MnMoGa2 (P21/m)

MnMoGa2 was built from MnMoGe2 (P21; itself made from MnGe by substitution) by replacing Ge by Ga.

PBE: plane-wave DFT (GPAW), gave the structure
MACE-MPA-0: machine-learned potential, relaxed for itself

Computing times, on virtual CPUs of a shared server
Method | k-points | One run
PBE (GPAW) | 7×7×7 | 5.2 min on 8 CPUs
MACE-MPA-0 | n/a | under 1 s on 1 CPU
One run is the wall time to compute the 8-atom cell from scratch, at fixed geometry with those k-points, plus any analysis of its bands, orbitals and charges, which differs between methods.

The cell's proportions changed by 99% as it relaxed. The density of states is a broadened average over interpolated bands, and can be 20% or more from the value at the Fermi level itself. The formation energy's elemental references include antiferromagnetic fcc Mn. Bulk MnMoGa2 was computed with parallel spins. At its relaxed geometry under PBE, one antiparallel start ends about 65 meV per magnetic atom higher, and no other order was tried.

Formation energy (eV/atom): PBE gives −0.043, MACE-MPA-0 gives −0.083
Spin moment per atom (μB): PBE gives 0.59
Volume per atom (Å³): PBE gives 14.66, MACE-MPA-0 gives 14.50
Bulk modulus (GPa): MACE-MPA-0 gives 114
Density of states at E_F (states/eV per atom): PBE gives 0.58

It has no band gap in PBE, and the states at the Fermi level are mainly Mn d and Mo d.

At 0 K, MACE-MPA-0 finds no imaginary vibration in a supercell of 16 atoms.

Monoclinic, P21/m (No. 11), with a = 5.627 Å, b = 3.516 Å, c = 6.411 Å, β = 112.4°
Mn 2e (0.311, 1/4, 0.887)
Ga 2e (0.565, 1/4, 0.358), 2e (0.187, 3/4, 0.110)
Mo 2e (0.064, 1/4, 0.374)